Relaxed structures: La5Ga4

In La5Ga4, every La atom was replaced by Y or Pr. Each began in the structure of La5Ga4, and the atoms and the lattice relaxed within its symmetry.

La5Ga4 (C2/m), relaxed in PBEsol (VASP):
{"group": "C2/m", "cell": {"a": 10.92, "b": 4.733, "c": 10.668, "beta": 118.86}, "sites": [["Ga", "4i", 0.0388, 0.5, 0.8227], ["Ga", "4i", 0.1107, 0.5, 0.624], ["La", "2a", 0, 0, 0], ["La", "4i", 0.1155, 0, 0.4142], ["La", "4i", 0.2435, 0, 0.8326]]}

Y5Ga4 (C2/m), relaxed in PBEsol (VASP):
{"group": "C2/m", "cell": {"a": 10.774, "b": 4.375, "c": 9.904, "beta": 112.86}, "sites": [["Ga", "4i", 0.0495, 0.5, 0.8326], ["Ga", "4i", 0.1165, 0.5, 0.6101], ["Y", "2a", 0, 0, 0], ["Y", "4i", 0.1025, 0, 0.392], ["Y", "4i", 0.2437, 0, 0.8253]]}

Y5Ga4 (C2/m), held on the lattice of La5Ga4, relaxed in r2SCAN (our DFT code):
{"group": "C2/m", "cell": {"a": 11.287, "b": 4.746, "c": 10.737, "beta": 116.44}, "sites": [["Ga", "4i", 0.0485, 0.5, 0.8325], ["Ga", "4i", 0.1189, 0.5, 0.6175], ["Y", "2a", 0, 0, 0], ["Y", "4i", 0.0988, 0, 0.3968], ["Y", "4i", 0.2372, 0, 0.8248]]}

Y5Ga4 (C2/m), held on the lattice of La5Ga4, relaxed in PBEsol (VASP):
{"group": "C2/m", "cell": {"a": 10.92, "b": 4.734, "c": 10.666, "beta": 118.85}, "sites": [["Ga", "4i", 0.0458, 0.5, 0.8306], ["Ga", "4i", 0.1212, 0.5, 0.6235], ["Y", "2a", 0, 0, 0], ["Y", "4i", 0.1019, 0, 0.4042], ["Y", "4i", 0.24, 0, 0.8294]]}
